Relaxed structures: Ba2YFe3O8

In Ba2YFe3O8, every Ba atom was replaced by Ca or Pb. Each began in the structure of Ba2YFe3O8, and the atoms and the lattice relaxed within its symmetry.

Ba2YFe3O8 (P4/mmm), spin-polarized, relaxed in PBEsol (Quantum ESPRESSO):
{"group": "P4/mmm", "cell": {"a": 3.88, "c": 11.238}, "sites": [["Ba", "2g", 0, 0, 0.3306], ["Fe", "1d", 0.5, 0.5, 0.5], ["Fe", "2h", 0.5, 0.5, 0.1545], ["O", "2e", 0, 0.5, 0.5], ["O", "2h", 0.5, 0.5, 0.3243], ["O", "4i", 0, 0.5, 0.1246], ["Y", "1a", 0, 0, 0]]}

Ca2YFe3O8 (P4/mmm), spin-polarized, unstable to distortion according to a learned potential, relaxed in PBEsol (Quantum ESPRESSO) (doubtful):
{"group": "P4/mmm", "cell": {"a": 3.766, "c": 10.977}, "sites": [["Ca", "2g", 0, 0, 0.3496], ["Fe", "1d", 0.5, 0.5, 0.5], ["Fe", "2h", 0.5, 0.5, 0.156], ["O", "2e", 0, 0.5, 0.5], ["O", "2h", 0.5, 0.5, 0.3277], ["O", "4i", 0, 0.5, 0.1296], ["Y", "1a", 0, 0, 0]]}

Pb2YFe3O8 (P4/mmm), spin-polarized, relaxed in PBEsol (Quantum ESPRESSO) (doubtful):
{"group": "P4/mmm", "cell": {"a": 3.824, "c": 11.204}, "sites": [["Fe", "1d", 0.5, 0.5, 0.5], ["Fe", "2h", 0.5, 0.5, 0.1566], ["O", "2e", 0, 0.5, 0.5], ["O", "2h", 0.5, 0.5, 0.3277], ["O", "4i", 0, 0.5, 0.1249], ["Pb", "2g", 0, 0, 0.3411], ["Y", "1a", 0, 0, 0]]}

Pb2YFe3O8 (P4/mmm), held on the lattice of Ba2YFe3O8, spin-polarized, relaxed in r2SCAN (VASP):
{"group": "P4/mmm", "cell": {"a": 3.912, "c": 11.92}, "sites": [["Fe", "1d", 0.5, 0.5, 0.5], ["Fe", "2h", 0.5, 0.5, 0.1636], ["O", "2e", 0, 0.5, 0.5], ["O", "2h", 0.5, 0.5, 0.3207], ["O", "4i", 0, 0.5, 0.117], ["Pb", "2g", 0, 0, 0.3459], ["Y", "1a", 0, 0, 0]]}

Pb2YFe3O8 (P4/mmm), held on the lattice of Ba2YFe3O8, spin-polarized, relaxed in PBEsol (Quantum ESPRESSO):
{"group": "P4/mmm", "cell": {"a": 3.88, "c": 11.242}, "sites": [["Fe", "1d", 0.5, 0.5, 0.5], ["Fe", "2h", 0.5, 0.5, 0.1592], ["O", "2e", 0, 0.5, 0.5], ["O", "2h", 0.5, 0.5, 0.3284], ["O", "4i", 0, 0.5, 0.1243], ["Pb", "2g", 0, 0, 0.343], ["Y", "1a", 0, 0, 0]]}
